Relaxed structures: KFeAgF6

One point defect at a time was put into KFeAgF6: F vacancy (site 2 of 3); F interstitial. The perfect cell has 27 atoms. Its lattice was held, and the atoms relaxed.

A neutral F vacancy (site 2 of 3) in KFeAgF6 (C2), 27-atom cell, spin-polarized, relaxed in HSE06:
26
Lattice="5.6356 0 5.5224 3.0868 4.7842 -5.5448 -3.0868 4.7842 5.5448" pbc="T T T"
F 1.244 7.866 -1.774
K 2.984 4.712 -0.002
F 4.889 2.003 1.627
F 5.138 4.773 1.62
F 1.469 3.351 1.694
F -0.976 4.754 1.762
F 4.551 7.861 1.84
F 2.399 6.359 2.044
Fe 2.738 8.09 2.567
Fe -0.086 3.22 2.726
Ag -0.152 6.401 2.742
Ag 5.803 6.408 2.716
Fe 5.722 3.239 2.781
Ag 2.83 1.714 2.895
F 1.05 7.938 3.569
F 6.614 4.775 3.728
F 4.167 3.496 3.831
F 0.687 1.998 3.938
F 0.521 4.757 3.864
F 6.486 2.008 3.964
F 3.482 8.954 4.011
K 5.586 0.087 5.48
K 2.572 4.717 5.595
F -0.909 4.555 6.909
F 4.751 2.002 7.053
F 4.349 7.848 7.25

A neutral F vacancy (site 2 of 3) in KFeAgF6 (C2), 27-atom cell, spin-polarized, relaxed in PBEsol:
26
Lattice="5.7117 0 5.286 3.1161 4.8568 -5.2939 -3.1161 4.8568 5.2939" pbc="T T T"
F 1.326 7.985 -1.614
F 6.607 4.536 -1.453
K 2.939 4.854 0.043
F -0.85 2.047 1.51
F 4.96 2.021 1.49
F 1.513 3.295 1.611
F 5.164 4.72 1.562
F -0.838 4.714 1.656
F 4.561 8.083 1.79
F 2.528 6.494 2.204
Fe 2.779 8.309 2.509
Fe -0.097 3.283 2.643
Fe 5.791 3.257 2.605
Ag 5.82 6.53 2.616
Ag -0.079 6.575 2.617
Ag 2.845 1.704 2.656
F 1.101 8.243 3.448
F 6.555 4.714 3.595
F 6.556 2.023 3.729
F 4.19 3.322 3.667
F 0.519 4.712 3.703
F 0.707 2.055 3.763
K 5.66 0.073 5.238
K 2.69 4.751 5.294
F -0.902 4.631 6.511
F 4.334 7.98 6.829

A neutral F vacancy (site 2 of 3) in KFeAgF6 (C2), 27-atom cell, spin-polarized, relaxed in r2SCAN:
26
Lattice="5.6213 0 5.3946 3.0893 4.7698 -5.4271 -3.0893 4.7698 5.4271" pbc="T T T"
F 1.253 7.826 -1.669
K 2.951 4.717 0.023
F 4.837 1.99 1.486
F 5.131 4.747 1.508
F 1.465 3.333 1.674
F -0.97 4.718 1.707
F 4.557 7.932 1.814
F 2.593 6.265 2.345
Fe 5.696 3.21 2.639
Fe 2.758 8.09 2.571
Fe -0.103 3.204 2.707
Ag -0.147 6.404 2.653
Ag 5.752 6.401 2.65
Ag 2.804 1.659 2.772
F 1.006 8 3.449
F 6.577 4.728 3.615
F 4.136 3.422 3.693
F 6.472 1.986 3.823
F 0.471 4.747 3.817
F 0.714 2 3.911
F 3.431 9.056 3.987
K 5.584 0.097 5.354
K 2.591 4.72 5.373
F -0.9 4.475 6.696
F 4.734 1.982 6.909
F 4.309 7.809 6.982
